Relaxed structures: CsKH2I4

Hydrostatic pressure was applied to CsKH2I4. The atoms and the lattice relaxed at each pressure.

CsKH2I4 (I422), relaxed in LDA (VASP):
{"group": "I422", "cell": {"a": 7.914, "c": 8.866}, "sites": [["Cs", "2a", 0, 0, 0], ["H", "4d", 0, 0.5, 0.25], ["I", "8j", 0.1705, 0.3295, 0.75], ["K", "2b", 0, 0, 0.5]]}

CsKH2I4 (I422), at 0.5 GPa, relaxed in HSE06 (our DFT code):
{"group": "I422", "cell": {"a": 8.177, "c": 9.196}, "sites": [["Cs", "2a", 0, 0, 0], ["H", "4d", 0, 0.5, 0.25], ["I", "8j", 0.1646, 0.3354, 0.75], ["K", "2b", 0, 0, 0.5]]}

CsKH2I4 (I422), at 0.5 GPa, relaxed in PBEsol (our DFT code):
{"group": "I422", "cell": {"a": 7.989, "c": 8.987}, "sites": [["Cs", "2a", 0, 0, 0], ["H", "4d", 0, 0.5, 0.25], ["I", "8j", 0.1689, 0.3311, 0.75], ["K", "2b", 0, 0, 0.5]]}

CsKH2I4 (I422), at 0.5 GPa, relaxed in r2SCAN (our DFT code):
{"group": "I422", "cell": {"a": 8.176, "c": 8.999}, "sites": [["Cs", "2a", 0, 0, 0], ["H", "4d", 0, 0.5, 0.25], ["I", "8j", 0.1651, 0.3349, 0.75], ["K", "2b", 0, 0, 0.5]]}

CsKH2I4 (I422), at 0.5 GPa, relaxed in LDA (CP2K):
{"group": "I422", "cell": {"a": 7.894, "c": 8.724}, "sites": [["Cs", "2a", 0, 0, 0], ["H", "4d", 0, 0.5, 0.25], ["I", "8j", 0.1704, 0.3296, 0.75], ["K", "2b", 0, 0, 0.5]]}

CsKH2I4 (I422), at 1 GPa, relaxed in HSE06 (our DFT code):
{"group": "I422", "cell": {"a": 8.105, "c": 8.957}, "sites": [["Cs", "2a", 0, 0, 0], ["H", "4d", 0, 0.5, 0.25], ["I", "8j", 0.1656, 0.3344, 0.75], ["K", "2b", 0, 0, 0.5]]}

CsKH2I4 (I422), at 1 GPa, relaxed in PBEsol (our DFT code):
{"group": "I422", "cell": {"a": 7.937, "c": 8.757}, "sites": [["Cs", "2a", 0, 0, 0], ["H", "4d", 0, 0.5, 0.25], ["I", "8j", 0.1696, 0.3304, 0.75], ["K", "2b", 0, 0, 0.5]]}

CsKH2I4 (I422), at 1 GPa, relaxed in r2SCAN (our DFT code):
{"group": "I422", "cell": {"a": 8.122, "c": 8.763}, "sites": [["Cs", "2a", 0, 0, 0], ["H", "4d", 0, 0.5, 0.25], ["I", "8j", 0.1658, 0.3342, 0.75], ["K", "2b", 0, 0, 0.5]]}

CsKH2I4 (I422), at 1 GPa, relaxed in LDA (CP2K):
{"group": "I422", "cell": {"a": 7.86, "c": 8.536}, "sites": [["Cs", "2a", 0, 0, 0], ["H", "4d", 0, 0.5, 0.25], ["I", "8j", 0.1707, 0.3293, 0.75], ["K", "2b", 0, 0, 0.5]]}

CsKH2I4 (I422), at 1.5 GPa, relaxed in HSE06 (our DFT code):
{"group": "I422", "cell": {"a": 8.053, "c": 8.748}, "sites": [["Cs", "2a", 0, 0, 0], ["H", "4d", 0, 0.5, 0.25], ["I", "8j", 0.1663, 0.3337, 0.75], ["K", "2b", 0, 0, 0.5]]}

CsKH2I4 (I422), at 1.5 GPa, relaxed in PBEsol (our DFT code):
{"group": "I422", "cell": {"a": 7.9, "c": 8.549}, "sites": [["Cs", "2a", 0, 0, 0], ["H", "4d", 0, 0.5, 0.25], ["I", "8j", 0.17, 0.33, 0.75], ["K", "2b", 0, 0, 0.5]]}

CsKH2I4 (I422), at 1.5 GPa, relaxed in r2SCAN (our DFT code):
{"group": "I422", "cell": {"a": 8.082, "c": 8.556}, "sites": [["Cs", "2a", 0, 0, 0], ["H", "4d", 0, 0.5, 0.25], ["I", "8j", 0.1662, 0.3338, 0.75], ["K", "2b", 0, 0, 0.5]]}

CsKH2I4 (I422), at 1.5 GPa, relaxed in LDA (CP2K):
{"group": "I422", "cell": {"a": 7.835, "c": 8.364}, "sites": [["Cs", "2a", 0, 0, 0], ["H", "4d", 0, 0.5, 0.25], ["I", "8j", 0.1709, 0.3291, 0.75], ["K", "2b", 0, 0, 0.5]]}

CsKH2I4 (I422), at 2 GPa, relaxed in HSE06 (our DFT code):
{"group": "I422", "cell": {"a": 8.012, "c": 8.561}, "sites": [["Cs", "2a", 0, 0, 0], ["H", "4d", 0, 0.5, 0.25], ["I", "8j", 0.1668, 0.3332, 0.75], ["K", "2b", 0, 0, 0.5]]}

CsKH2I4 (I422), at 2 GPa, relaxed in PBEsol (our DFT code):
{"group": "I422", "cell": {"a": 7.874, "c": 8.357}, "sites": [["Cs", "2a", 0, 0, 0], ["H", "4d", 0, 0.5, 0.25], ["I", "8j", 0.1702, 0.3298, 0.75], ["K", "2b", 0, 0, 0.5]]}

CsKH2I4 (I422), at 2 GPa, relaxed in r2SCAN (our DFT code):
{"group": "I422", "cell": {"a": 8.052, "c": 8.369}, "sites": [["Cs", "2a", 0, 0, 0], ["H", "4d", 0, 0.5, 0.25], ["I", "8j", 0.1665, 0.3335, 0.75], ["K", "2b", 0, 0, 0.5]]}

CsKH2I4 (I422), at 2 GPa, relaxed in LDA (VASP):
{"group": "I422", "cell": {"a": 7.807, "c": 8.081}, "sites": [["Cs", "2a", 0, 0, 0], ["H", "4d", 0, 0.5, 0.25], ["I", "8j", 0.1713, 0.3287, 0.75], ["K", "2b", 0, 0, 0.5]]}
